Computed properties of Li2LaRuO6 (Fm-3m)

This crystal was built from K2LaRuO6 (Fm-3m) by replacing K by Li.

The geometry is from r2SCAN (VASP, 520 eV cutoff) under symmetry constraints. Values from PBEsol (VASP), the machine-learned potential MACE-MPA-0 and BEEF-vdW (VASP) follow a separate relaxation.

Computing times, on virtual CPUs of a shared Intel Xeon server
Method | k-points | One run
r2SCAN (VASP) | 6×6×6 | not given
PBEsol (VASP) | 6×6×6 | not given
BEEF-vdW (VASP) | 6×6×6 | not given
SCAN (VASP) | 6×6×6 | not given
MACE-MPA-0 | n/a | under 1 s on 1 CPU
PBEsol+DMFT (w2dynamics) | 10×10×10 | 13 min on 8 CPUs
One run is the wall time to compute the 10-atom cell from scratch, at fixed geometry with those k-points, plus any analysis of its bands, orbitals and charges, which differs between methods. DMFT's k-points and times are for primitive cells, which can have fewer atoms, and one run covers its bands and all the iterations of its loop.

A machine-learned potential finds that this structure, once disturbed, distorts and gains at least 282 meV per atom. BEEF-vdW is a GGA with nonlocal correlation for dispersion forces, fitted with surface chemistry in mind. The density of states is a broadened average over interpolated bands, and can be 20% or more from the value at the Fermi level itself.

Property | Method and value
Formation energy (eV/atom) | r2SCAN gives −1.652, PBEsol gives −1.589, MACE-MPA-0 gives −1.651, BEEF-vdW gives −1.540
Volume per atom (Å³) | r2SCAN gives 14.78, PBEsol gives 14.58, MACE-MPA-0 gives 15.05, BEEF-vdW gives 15.21
Density of states at E_F (states/eV per atom) | r2SCAN gives 0.40, PBEsol gives 0.38, BEEF-vdW gives 0.45
Highest phonon at Γ (cm⁻¹) | PBEsol gives 826, MACE-MPA-0 gives 790, BEEF-vdW gives 783

It has no band gap in r2SCAN, and the states at the Fermi level are mainly Ru d and O p. The hybrid HSE06 in the program VASP has no result, as it failed a test of convergence. The hybrid HSE12 in the program VASP has no result, as it failed a test of convergence. Dynamical mean-field theory (PBEsol+DMFT in w2dynamics; U = 4.8 eV and J = 0.62 eV on Ru d; a static U of 8 eV on O p; no 4f states) describes the paramagnet at 600 K. Such results depend on U and J, and some true Mott insulators stay metals. The paramagnet is a Fermi liquid. It has a mass enhancement of 1.2 and no large unscreened d moment.

At 0 K, PBEsol finds it unstable, with imaginary vibration at the zone centre (down to 206i cm⁻¹).

The crystal is cubic (Fm-3m). Its primitive cell in extended XYZ format, in Å:
10
Lattice="0 4.1964 4.1964 4.1964 0 4.1964 4.1964 4.1964 0" pbc="T T T"
O 2.332 4.196 4.196
O 6.061 4.196 4.196
O 4.196 2.332 4.196
O 4.196 6.061 4.196
O 4.196 4.196 2.332
O 4.196 4.196 6.061
Li 2.098 2.098 2.098
Li 6.295 6.295 6.295
Ru 4.196 4.196 4.196
La 0 0 0